Monoclinic Ag2Pb2S3 from first principles

This crystal was modelled from Na2Pb2S3 (C2/m) by replacing Na by Ag.

Method
The geometry is from HSE06 (our DFT code, 420 eV cutoff) under symmetry constraints. Single-point runs followed with G0W0@r2SCAN (VASP).

Computing times, on virtual CPUs of a shared AMD EPYC server
Method | k-points | One run
HSE06 (our DFT code) | 4×4×3 | 49 s on 1 CPU
r2SCAN (our DFT code) | 7×7×4 | 53 s on 1 CPU
MGGAC (VASP) | 7×7×4 | not given
LC-ωPBE (our DFT code) | 4×4×3 | 68 s on 1 CPU
G0W0@r2SCAN (VASP) | 4×4×2 | not given
evGW@r2SCAN (VASP) | 3×3×2 | not given
One run is the wall time to compute the 7-atom cell from scratch, at fixed geometry with those k-points, plus any analysis of its bands, orbitals and charges, which differs between methods. Semilocal runs correct the energies, forces and stresses of HSE06 (our DFT code) and LC-ωPBE (our DFT code) for a coarse k-mesh, and a single run's time leaves them out.

The cell's proportions changed by 26% as it relaxed. A machine-learned potential finds that this structure, once disturbed, distorts and gains at least 19 meV per atom. The G0W0@r2SCAN gap is rough, as its basis and k-mesh aren't fully converged. Spin-orbit coupling is left out of the properties listed below, though the crystal holds Pb. The formation energy's elemental references include the S8 molecule. The HSE06 k-mesh is coarse, which can put its gap about 0.05 eV off.

Structure
The crystal is monoclinic (C2/m). Its primitive cell in POSCAR format:
Ag2Pb2S3
1.0
-2.8159 -2.1408 -6.3576
-2.8159 2.1408 -6.3576
6.8542 0 0.6349
Ag S Pb
2 3 2
Direct
0.192 0.192 0.3463
0.808 0.808 0.6537
0 0 0
0.2176 0.2176 0.7469
0.7824 0.7824 0.2531
0.4014 0.4014 0.1482
0.5986 0.5986 0.8518

Properties
Property | HSE06 | G0W0@r2SCAN
Band gap (eV) | 1.22 | 1.00
Formation energy (eV/atom) | −0.348 | n/a
Volume per atom (Å³) | 25.56 | n/a

In HSE06 the gap is indirect. evGW@r2SCAN tends to overestimate gaps. The self-consistent evGW@r2SCAN in the program VASP gives a band gap of 0.98 eV. LC-ωPBE typically makes a semiconductor's gap 4.5 eV too wide. The hybrid LC-ωPBE in our DFT code disagrees on the band gap, giving 5.27 eV. PBEsol in our DFT code disagrees on the band gap, giving 0.20 eV. Local-orbital LDA in the program SIESTA has no result, as it relaxes the crystal to another structure. r2SCAN+rVV10 in our DFT code has no result, as it relaxes the crystal to another structure.

Stability
At 0 K, HSE06 finds it unstable, with imaginary vibration at the zone centre (down to 60i cm⁻¹).